Relaxed structures: TaNbN2

Films of TaNbN2 with (11-20) faces were cut to different thicknesses. Each has the bulk's composition, and bare surfaces. The in-plane lattice was held at the bulk's, and all atoms relaxed.

The (11-20) surface of TaNbN2 (P-6m2), 4.4 Å film, relaxed in r2SCAN (VASP):
12
Lattice="5.7674 0 0 0 5.1037 0 0 0 15.93" pbc="T T F"
N 1.444 0.753 6.621
N 4.324 0.753 6.621
Nb 0 4.328 6.568
Ta 2.884 4.417 6.581
Nb 0 1.685 7.965
Ta 2.884 1.678 7.965
N 1.476 3.379 7.965
N 4.291 3.379 7.965
N 1.444 0.753 9.309
N 4.324 0.753 9.309
Ta 2.884 4.417 9.349
Nb 0 4.328 9.362

The (11-20) surface of TaNbN2 (P-6m2), 5.9 Å film, relaxed in r2SCAN (VASP):
16
Lattice="5.7674 0 0 0 5.1037 0 0 0 17.395" pbc="T T F"
N 1.449 0.736 6.648
N 4.319 0.736 6.648
Nb 0 4.358 6.577
Ta 2.884 4.398 6.6
Nb 0 1.701 7.933
Ta 2.884 1.703 7.929
N 1.462 3.392 7.91
N 4.305 3.392 7.91
N 1.462 0.84 9.485
N 4.305 0.84 9.485
Nb 0 4.253 9.462
Ta 2.884 4.255 9.466
N 1.449 3.288 10.747
N 4.319 3.288 10.747
Nb 0 1.806 10.818
Ta 2.884 1.846 10.795

The (11-20) surface of TaNbN2 (P-6m2), 7.3 Å film, relaxed in r2SCAN (VASP):
20
Lattice="5.7674 0 0 0 5.1037 0 0 0 18.86" pbc="T T F"
N 1.449 0.731 6.645
N 4.318 0.731 6.645
Nb 0 4.35 6.56
Ta 2.884 4.389 6.582
Nb 0 1.701 7.935
Ta 2.884 1.703 7.933
N 1.456 3.388 7.923
N 4.312 3.388 7.923
N 1.463 0.882 9.43
N 4.304 0.882 9.43
Nb 0 4.254 9.43
Ta 2.884 4.263 9.43
Nb 0 1.701 10.925
Ta 2.884 1.703 10.927
N 1.456 3.388 10.937
N 4.312 3.388 10.937
N 1.449 0.731 12.215
N 4.318 0.731 12.215
Nb 0 4.35 12.3
Ta 2.884 4.389 12.278

The (11-20) surface of TaNbN2 (P-6m2), 8.8 Å film, relaxed in r2SCAN (VASP):
24
Lattice="5.7674 0 0 0 5.1037 0 0 0 20.325" pbc="T T F"
N 1.452 0.728 6.631
N 4.315 0.728 6.631
Nb 0 4.347 6.554
Ta 2.884 4.385 6.573
Nb 0 1.699 7.921
Ta 2.884 1.698 7.923
N 1.457 3.386 7.931
N 4.31 3.386 7.931
N 1.455 0.869 9.433
N 4.312 0.869 9.433
Nb 0 4.261 9.428
Ta 2.884 4.265 9.431
Nb 0 1.71 10.897
Ta 2.884 1.713 10.894
N 1.455 3.421 10.892
N 4.312 3.421 10.892
N 1.457 0.834 12.394
N 4.31 0.834 12.394
Ta 2.884 4.25 12.402
Nb 0 4.25 12.404
N 1.452 3.28 13.694
N 4.315 3.28 13.694
Nb 0 1.795 13.771
Ta 2.884 1.833 13.752
